Relaxed structures: CaY2SnO6

In CaY2SnO6, every Y atom was replaced by Al, Sc or Lu. Each began in the structure of CaY2SnO6, and the atoms and the lattice relaxed within its symmetry.

CaY2SnO6 (R3), relaxed in r2SCAN+D3(BJ):
{"group": "R3", "cell": {"a": 5.665, "c": 14.842}, "sites": [["Ca", "3a", 0, 0, 0.0007], ["O", "9b", 0.0055, 0.3712, 0.7795], ["O", "9b", 0.0548, 0.6682, 0.2729], ["Sn", "3a", 0, 0, 0.5114], ["Y", "3a", 0, 0, 0.2195], ["Y", "3a", 0, 0, 0.7229]]}

CaAl2SnO6 (R3), relaxed in r2SCAN:
{"group": "R3", "cell": {"a": 5.161, "c": 13.374}, "sites": [["Al", "3a", 0, 0, 0.2126], ["Al", "3a", 0, 0, 0.7123], ["Ca", "3a", 0, 0, 0.9787], ["O", "9b", 0.0474, 0.336, 0.7865], ["O", "9b", 0.1, 0.7527, 0.2821], ["Sn", "3a", 0, 0, 0.5021]]}

CaAl2SnO6 (R3), relaxed in r2SCAN+D3(BJ):
{"group": "R3", "cell": {"a": 5.147, "c": 13.305}, "sites": [["Al", "3a", 0, 0, 0.2878], ["Al", "3a", 0, 0, 0.7875], ["Ca", "3a", 0, 0, 0.0221], ["O", "9b", 0.0028, 0.3815, 0.5466], ["O", "9b", 0.0138, 0.5803, 0.0509], ["Sn", "3a", 0, 0, 0.4984]]}

CaSc2SnO6 (R3), relaxed in r2SCAN:
{"group": "R3", "cell": {"a": 5.447, "c": 14.518}, "sites": [["Ca", "3a", 0, 0, 0.0055], ["O", "9b", 0.0003, 0.3171, 0.8844], ["O", "9b", 0.0305, 0.6236, 0.0568], ["Sc", "3a", 0, 0, 0.2826], ["Sc", "3a", 0, 0, 0.7868], ["Sn", "3a", 0, 0, 0.4899]]}

CaSc2SnO6 (R3), relaxed in r2SCAN+D3(BJ):
{"group": "R3", "cell": {"a": 5.433, "c": 14.455}, "sites": [["Ca", "3a", 0, 0, 0.9943], ["O", "9b", 0.017, 0.35, 0.7822], ["O", "9b", 0.0734, 0.7097, 0.2767], ["Sc", "3a", 0, 0, 0.2133], ["Sc", "3a", 0, 0, 0.7174], ["Sn", "3a", 0, 0, 0.5099]]}

CaLu2SnO6 (R3), relaxed in PBEsol:
{"group": "R3", "cell": {"a": 5.59, "c": 14.811}, "sites": [["Ca", "3a", 0, 0, 0.0017], ["Lu", "3a", 0, 0, 0.2797], ["Lu", "3a", 0, 0, 0.784], ["O", "9b", 0.0165, 0.7275, 0.3919], ["O", "9b", 0.0306, 0.3443, 0.5529], ["Sn", "3a", 0, 0, 0.4889]]}

CaLu2SnO6 (R3), relaxed in r2SCAN+D3(BJ):
{"group": "R3", "cell": {"a": 5.588, "c": 14.803}, "sites": [["Ca", "3a", 0, 0, 0.9987], ["Lu", "3a", 0, 0, 0.2161], ["Lu", "3a", 0, 0, 0.7206], ["O", "9b", 0.0086, 0.3634, 0.7806], ["O", "9b", 0.0609, 0.6824, 0.2743], ["Sn", "3a", 0, 0, 0.5114]]}

CaSc2SnO6 (R3), held on the lattice of CaY2SnO6, relaxed in r2SCAN:
{"group": "R3", "cell": {"a": 5.678, "c": 14.921}, "sites": [["Ca", "3a", 0, 0, 0.0061], ["O", "9b", 0.0006, 0.3225, 0.8835], ["O", "9b", 0.0321, 0.6213, 0.0585], ["Sc", "3a", 0, 0, 0.282], ["Sc", "3a", 0, 0, 0.7854], ["Sn", "3a", 0, 0, 0.4888]]}

CaSc2SnO6 (R3), held on the lattice of CaY2SnO6, relaxed in PBEsol:
{"group": "R3", "cell": {"a": 5.66, "c": 14.851}, "sites": [["Ca", "3a", 0, 0, 0.0061], ["O", "9b", 0.0029, 0.3215, 0.8839], ["O", "9b", 0.031, 0.6205, 0.0579], ["Sc", "3a", 0, 0, 0.2823], ["Sc", "3a", 0, 0, 0.7853], ["Sn", "3a", 0, 0, 0.4894]]}

CaSc2SnO6 (R3), held on the lattice of CaY2SnO6, relaxed in r2SCAN+D3(BJ):
{"group": "R3", "cell": {"a": 5.665, "c": 14.84}, "sites": [["Ca", "3a", 0, 0, 0.0062], ["O", "9b", 0.0005, 0.3217, 0.8836], ["O", "9b", 0.0322, 0.6217, 0.0582], ["Sc", "3a", 0, 0, 0.2821], ["Sc", "3a", 0, 0, 0.7854], ["Sn", "3a", 0, 0, 0.4891]]}
